VGaSb (P3112)

The starting structure is that of VSi2 (P6_422), with Si replaced by equal parts of Ga and Sb in one ordered arrangement.

Method
The geometry is from PBEsol (VASP, 500 eV cutoff) under symmetry constraints. Values from the machine-learned potential PET-OMat-S follow a separate relaxation.

Computing times, on virtual CPUs of a shared server
Method | k-points | One run
PBEsol (VASP) | 7×7×4 | 4 min on 2 CPUs
PET-OMat-S | n/a | under 1 s on 1 CPU
One run is the wall time to compute the 9-atom cell from scratch, at fixed geometry with those k-points, plus any analysis of its bands, orbitals and charges, which differs between methods.

The density of states is a broadened average over interpolated bands, and can be 20% or more from the value at the Fermi level itself. The spins were started parallel, and another order may lie lower.

Structure
data_VGaSb
_symmetry_space_group_name_H-M 'P3112'
_symmetry_Int_Tables_number 151
_cell_length_a 4.989
_cell_length_b 4.989
_cell_length_c 6.941
_cell_angle_alpha 90
_cell_angle_beta 90
_cell_angle_gamma 120
loop_
_atom_site_label
_atom_site_fract_x
_atom_site_fract_y
_atom_site_fract_z
V1 0.998 0.499 0
Ga1 0.6448 0.8224 0
Sb1 0.3226 0.1613 0

Properties
Property | PBEsol | PET-OMat-S
Formation energy (eV/atom) | −0.090 | −0.002
Spin moment per atom (μB) | 0.10 | n/a
Volume per atom (Å³) | 16.63 | 17.23
Bulk modulus (GPa) | n/a | 125
Density of states at E_F (states/eV per atom) | 0.70 | n/a

It has no band gap in PBEsol, and the states at the Fermi level are mainly V d.

Stability
At 0 K, PET-OMat-S finds no imaginary vibration in a supercell of 72 atoms.